Relaxed structures: Ge8SSe7

Biaxial strain was applied to Ge8SSe7 in the (001) plane. Positive strain is tensile. Indices refer to the conventional cell of the ordered crystal (Pm). The atoms and the rest of the lattice relaxed, so that the only stress is the imposed one.

Ge8SSe7 (Pm), relaxed in rev-vdW-DF2 (VASP):
{"group": "Pm", "cell": {"a": 4.392, "b": 7.728, "c": 10.979, "beta": 90.19}, "sites": [["Ge", "1a", 0.612, 0, 0.3741], ["Ge", "1a", 0.8906, 0, 0.8779], ["Ge", "1b", 0.601, 0.5, 0.3706], ["Ge", "1b", 0.8903, 0.5, 0.8785], ["Ge", "2c", 0.1238, 0.2586, 0.1222], ["Ge", "2c", 0.3872, 0.2504, 0.624], ["S", "1b", 0.4921, 0.5, 0.1516], ["Se", "1a", 0.5059, 0, 0.1438], ["Se", "1a", 0.9953, 0, 0.6461], ["Se", "1b", 0.9944, 0.5, 0.647], ["Se", "2c", 0.0005, 0.2517, 0.3529], ["Se", "2c", 0.4977, 0.2503, 0.8561]]}

Ge8SSe7 (Pm), relaxed in LDA (GPAW):
{"group": "Pm", "cell": {"a": 4.195, "b": 7.608, "c": 10.573, "beta": 90.16}, "sites": [["Ge", "1a", 0.6043, 0, 0.3798], ["Ge", "1a", 0.8979, 0, 0.8834], ["Ge", "1b", 0.5932, 0.5, 0.3751], ["Ge", "1b", 0.898, 0.5, 0.8843], ["Ge", "2c", 0.1174, 0.2585, 0.1169], ["Ge", "2c", 0.394, 0.2506, 0.6183], ["S", "1b", 0.4962, 0.5, 0.1491], ["Se", "1a", 0.5088, 0, 0.1428], ["Se", "1a", 0.9918, 0, 0.6447], ["Se", "1b", 0.9907, 0.5, 0.646], ["Se", "2c", 0.0035, 0.2518, 0.3546], ["Se", "2c", 0.4946, 0.2505, 0.8576]]}

Ge8SSe7 (Pm), -2.4% biaxial strain in the (001) plane, relaxed in rev-vdW-DF2 (VASP):
{"group": "Pm", "cell": {"a": 4.287, "b": 7.543, "c": 11.059, "beta": 90.19}, "sites": [["Ge", "1a", 0.606, 0, 0.3745], ["Ge", "1a", 0.8948, 0, 0.8779], ["Ge", "1b", 0.5982, 0.5, 0.3718], ["Ge", "1b", 0.8955, 0.5, 0.8784], ["Ge", "2c", 0.1202, 0.2591, 0.1218], ["Ge", "2c", 0.3913, 0.2503, 0.6237], ["S", "1b", 0.5011, 0.5, 0.1526], ["Se", "1a", 0.5142, 0, 0.1439], ["Se", "1a", 0.9862, 0, 0.6459], ["Se", "1b", 0.9858, 0.5, 0.6464], ["Se", "2c", 0.0085, 0.2512, 0.3526], ["Se", "2c", 0.4891, 0.2505, 0.8563]]}

Ge8SSe7 (Pm), -2.4% biaxial strain in the (001) plane, relaxed in LDA (GPAW):
{"group": "Pm", "cell": {"a": 4.094, "b": 7.426, "c": 10.73, "beta": 90.18}, "sites": [["Ge", "1a", 0.5942, 0, 0.3783], ["Ge", "1a", 0.9046, 0, 0.8826], ["Ge", "1b", 0.5878, 0.5, 0.3753], ["Ge", "1b", 0.9073, 0.5, 0.8825], ["Ge", "2c", 0.1102, 0.2592, 0.1181], ["Ge", "2c", 0.4017, 0.2504, 0.6189], ["S", "1b", 0.5059, 0.5, 0.1502], ["Se", "1a", 0.5177, 0, 0.1421], ["Se", "1a", 0.9822, 0, 0.6444], ["Se", "1b", 0.9817, 0.5, 0.6443], ["Se", "2c", 0.0122, 0.251, 0.355], ["Se", "2c", 0.4852, 0.2508, 0.858]]}

Ge8SSe7 (Pm), -1.2% biaxial strain in the (001) plane, relaxed in rev-vdW-DF2 (VASP):
{"group": "Pm", "cell": {"a": 4.34, "b": 7.635, "c": 11.022, "beta": 90.21}, "sites": [["Ge", "1a", 0.6091, 0, 0.3741], ["Ge", "1a", 0.8929, 0, 0.8778], ["Ge", "1b", 0.5996, 0.5, 0.371], ["Ge", "1b", 0.8931, 0.5, 0.8784], ["Ge", "2c", 0.1216, 0.2588, 0.1222], ["Ge", "2c", 0.3893, 0.2504, 0.624], ["S", "1b", 0.4964, 0.5, 0.152], ["Se", "1a", 0.51, 0, 0.1437], ["Se", "1a", 0.9907, 0, 0.646], ["Se", "1b", 0.9901, 0.5, 0.6467], ["Se", "2c", 0.0046, 0.2515, 0.3528], ["Se", "2c", 0.4935, 0.2504, 0.8562]]}

Ge8SSe7 (Pm), -1.2% biaxial strain in the (001) plane, relaxed in LDA (GPAW):
{"group": "Pm", "cell": {"a": 4.144, "b": 7.517, "c": 10.628, "beta": 90.16}, "sites": [["Ge", "1a", 0.6001, 0, 0.3796], ["Ge", "1a", 0.9009, 0, 0.8831], ["Ge", "1b", 0.591, 0.5, 0.3756], ["Ge", "1b", 0.9017, 0.5, 0.8839], ["Ge", "2c", 0.1144, 0.2588, 0.117], ["Ge", "2c", 0.3972, 0.2505, 0.6184], ["S", "1b", 0.5007, 0.5, 0.1498], ["Se", "1a", 0.5128, 0, 0.1428], ["Se", "1a", 0.9873, 0, 0.6446], ["Se", "1b", 0.9865, 0.5, 0.6457], ["Se", "2c", 0.0075, 0.2515, 0.3545], ["Se", "2c", 0.4903, 0.2506, 0.8576]]}

Ge8SSe7 (Pm), +1.2% biaxial strain in the (001) plane, relaxed in rev-vdW-DF2 (VASP):
{"group": "Pm", "cell": {"a": 4.445, "b": 7.821, "c": 10.93, "beta": 90.19}, "sites": [["Ge", "1a", 0.6147, 0, 0.3742], ["Ge", "1a", 0.8883, 0, 0.8782], ["Ge", "1b", 0.6028, 0.5, 0.3706], ["Ge", "1b", 0.8877, 0.5, 0.8788], ["Ge", "2c", 0.1262, 0.2588, 0.1221], ["Ge", "2c", 0.3849, 0.2504, 0.6237], ["S", "1b", 0.488, 0.5, 0.1515], ["Se", "1a", 0.5015, 0, 0.1438], ["Se", "1a", 0.9998, 0, 0.6462], ["Se", "1b", 0.9988, 0.5, 0.6472], ["Se", "2c", 0.502, 0.2503, 0.856], ["Se", "2c", 0.9961, 0.252, 0.3528]]}

Ge8SSe7 (Pm), +1.2% biaxial strain in the (001) plane, relaxed in LDA (GPAW):
{"group": "Pm", "cell": {"a": 4.245, "b": 7.7, "c": 10.515, "beta": 90.2}, "sites": [["Ge", "1a", 0.6085, 0, 0.3803], ["Ge", "1a", 0.8952, 0, 0.8841], ["Ge", "1b", 0.5954, 0.5, 0.3749], ["Ge", "1b", 0.8945, 0.5, 0.8851], ["Ge", "2c", 0.1203, 0.2583, 0.1162], ["Ge", "2c", 0.3909, 0.2506, 0.618], ["S", "1b", 0.4915, 0.5, 0.1485], ["Se", "1a", 0.5045, 0, 0.1428], ["Se", "1a", 0.9963, 0, 0.6449], ["Se", "1b", 0.9949, 0.5, 0.6464], ["Se", "2c", 0.4991, 0.2504, 0.8578], ["Se", "2c", 0.9994, 0.2522, 0.3545]]}

Ge8SSe7 (Pm), +2.4% biaxial strain in the (001) plane, relaxed in rev-vdW-DF2 (VASP):
{"group": "Pm", "cell": {"a": 4.498, "b": 7.914, "c": 10.874, "beta": 90.21}, "sites": [["Ge", "1a", 0.6174, 0, 0.3747], ["Ge", "1a", 0.8871, 0, 0.8786], ["Ge", "1b", 0.604, 0.5, 0.3704], ["Ge", "1b", 0.8859, 0.5, 0.8792], ["Ge", "2c", 0.1276, 0.2585, 0.1217], ["Ge", "2c", 0.383, 0.2505, 0.6236], ["S", "1b", 0.4825, 0.5, 0.1513], ["Se", "1a", 0.0049, 0, 0.6464], ["Se", "1a", 0.4966, 0, 0.1441], ["Se", "1b", 0.0035, 0.5, 0.6475], ["Se", "2c", 0.5071, 0.2502, 0.856], ["Se", "2c", 0.9913, 0.2522, 0.3526]]}

Ge8SSe7 (Pm), +2.4% biaxial strain in the (001) plane, relaxed in LDA (GPAW):
{"group": "Pm", "cell": {"a": 4.295, "b": 7.791, "c": 10.45, "beta": 90.18}, "sites": [["Ge", "1a", 0.6127, 0, 0.3812], ["Ge", "1a", 0.892, 0, 0.885], ["Ge", "1b", 0.5975, 0.5, 0.3751], ["Ge", "1b", 0.8909, 0.5, 0.8858], ["Ge", "2c", 0.1236, 0.2582, 0.1156], ["Ge", "2c", 0.3876, 0.2507, 0.6173], ["S", "1b", 0.4869, 0.5, 0.1483], ["Se", "1a", 0.0013, 0, 0.645], ["Se", "1a", 0.5001, 0, 0.1432], ["Se", "1b", 0.9994, 0.5, 0.6466], ["Se", "2c", 0.5037, 0.2503, 0.8576], ["Se", "2c", 0.9946, 0.2526, 0.3544]]}

Ge8SSe7 (Pm), +2.4% biaxial strain in the (001) plane, other dimensions held, relaxed in rev-vdW-DF2 (VASP):
{"group": "Pm", "cell": {"a": 4.498, "b": 7.914, "c": 10.978, "beta": 90.2}, "sites": [["Ge", "1a", 0.6179, 0, 0.3724], ["Ge", "1a", 0.8863, 0, 0.8772], ["Ge", "1b", 0.6051, 0.5, 0.369], ["Ge", "1b", 0.8852, 0.5, 0.8779], ["Ge", "2c", 0.1283, 0.2587, 0.123], ["Ge", "2c", 0.3824, 0.2504, 0.6256], ["S", "1b", 0.4843, 0.5, 0.1517], ["Se", "1a", 0.003, 0, 0.6469], ["Se", "1a", 0.4981, 0, 0.1438], ["Se", "1b", 0.002, 0.5, 0.648], ["Se", "2c", 0.5054, 0.2502, 0.856], ["Se", "2c", 0.993, 0.2521, 0.3519]]}

Ge8SSe7 (Pm), +2.4% biaxial strain in the (001) plane, other dimensions held, relaxed in LDA (GPAW):
{"group": "Pm", "cell": {"a": 4.295, "b": 7.791, "c": 10.572, "beta": 90.16}, "sites": [["Ge", "1a", 0.6117, 0, 0.3785], ["Ge", "1a", 0.8924, 0, 0.8824], ["Ge", "1b", 0.5978, 0.5, 0.3735], ["Ge", "1b", 0.8915, 0.5, 0.8835], ["Ge", "2c", 0.123, 0.2583, 0.1178], ["Ge", "2c", 0.3884, 0.2506, 0.6198], ["S", "1b", 0.488, 0.5, 0.1491], ["Se", "1a", 0.5013, 0, 0.1429], ["Se", "1a", 0.9998, 0, 0.6451], ["Se", "1b", 0.9984, 0.5, 0.6467], ["Se", "2c", 0.5022, 0.2503, 0.8575], ["Se", "2c", 0.9961, 0.2523, 0.3541]]}
